Monoclinic CoAuSn4 from first principles

This crystal was derived from CoAuBi4 (C2/m; itself made from Bi2Pd by substitution) by replacing Bi by Sb, then replacing Sb by Sn.

We optimised the atoms and lattice with plane-wave rev-vdW-DF2 in VASP, keeping the symmetry.

Computing times, on virtual CPUs of a shared server
Method | k-points | One run
rev-vdW-DF2 (VASP) | 12×5×12 | 3.3 min on 16 CPUs
One run is the wall time to compute the 6-atom cell from scratch, at fixed geometry with those k-points, plus any analysis of its bands, orbitals and charges, which differs between methods.

A machine-learned potential finds that this structure, once disturbed, distorts and gains at least 96 meV per atom. The density of states is a broadened average over interpolated bands, and can be 20% or more from the value at the Fermi level itself. The spins were started parallel, and another order may lie lower.

The crystal is monoclinic, C2/m (No. 12), with a = 12.805 Å, b = 3.111 Å, c = 6.961 Å, β = 105.8°. Its sites are Co 2c (0, 0, 1/2); Au 2a (0, 0, 0); Sn 4i (0.6322, 0, 0.340), 4i (0.3604, 0, 0.206).

Method | Formation energy (eV/atom) | Spin moment per atom (μB) | Volume per atom (Å³) | Density of states at E_F (states/eV per atom)
rev-vdW-DF2 | 0.044 | 0.09 | 22.23 | 0.60

It has no band gap in rev-vdW-DF2, and the states at the Fermi level are mainly Co d and Sn p.

In rev-vdW-DF2 it is unstable against its elements.